Crystal record: RbHgF (P4/nmm)

This crystal was built from CsHgF (P4/nmm) by replacing Cs by Rb.

r2SCAN: meta-GGA DFT (VASP), gave the structure
HSE06: hybrid DFT (VASP), relaxed for itself
PBEsol: plane-wave DFT (VASP), relaxed for itself

Computing times, on virtual CPUs of a shared Intel Xeon server
Method | k-points | One run
r2SCAN (VASP) | 6×6×3 | not given
r2SCAN (GPAW) | 6×6×3 | 3.8 min on 2 CPUs
PBEsol (VASP) | 6×6×3 | not given
LMBJ (VASP) | 6×6×3 | not given
SCAN (VASP) | 6×6×3 | not given
HSE06 (VASP) | 4×4×2 | not given
B3PW91 (VASP) | 4×4×2 | not given
One run is the wall time to compute the 6-atom cell from scratch, at fixed geometry with those k-points, plus any analysis of its bands, orbitals and charges, which differs between methods. Semilocal runs correct the energies, forces and stresses of HSE06 (VASP) for a coarse k-mesh, and a single run's time leaves them out.

Spin-orbit coupling is left out of the properties listed below, though the crystal holds Hg. The HSE06 k-mesh is coarse, which can put its gap about 0.05 eV off.

The crystal is tetragonal (P4/nmm). Its primitive cell in POSCAR format:
RbHgF
1.0
3.9218 0 0
0 3.9218 0
0 0 10.3731
F Rb Hg
2 2 2
Direct
0.5 0 0.8735
0 0.5 0.1265
0.5 0 0.1401
0 0.5 0.8599
0.5 0 0.5858
0 0.5 0.4142

Rb has 5 F at 2.77 to 2.78 Å.

Property | Method and value
Band gap (eV) | r2SCAN gives 2.00, HSE06 gives 2.64, PBEsol gives 0.80
Formation energy (eV/atom) | r2SCAN gives −1.849, HSE06 gives −1.763, PBEsol gives −1.681
Volume per atom (Å³) | r2SCAN gives 26.59, HSE06 gives 30.04, PBEsol gives 25.21
Bulk modulus (GPa) | PBEsol gives 19
Harmonic-mean electron mass (m_e) | r2SCAN gives 0.256, PBEsol gives 0.166
Harmonic-mean hole mass (m_e) | r2SCAN gives 0.96, PBEsol gives 0.94

In r2SCAN the gap is indirect; the valence edge is mainly Hg s; the conduction edge is mainly Hg p. In GPAW, r2SCAN gives a band gap of 1.81 eV and a harmonic-mean hole mass of 0.88 m_e. Local-orbital PBEsol+D3 in the program SIESTA disagrees on the volume per atom, giving 22.61 Å³.

At 0 K, r2SCAN finds no imaginary vibration at the zone centre, though PBEsol finds a vibration that is very soft or unstable.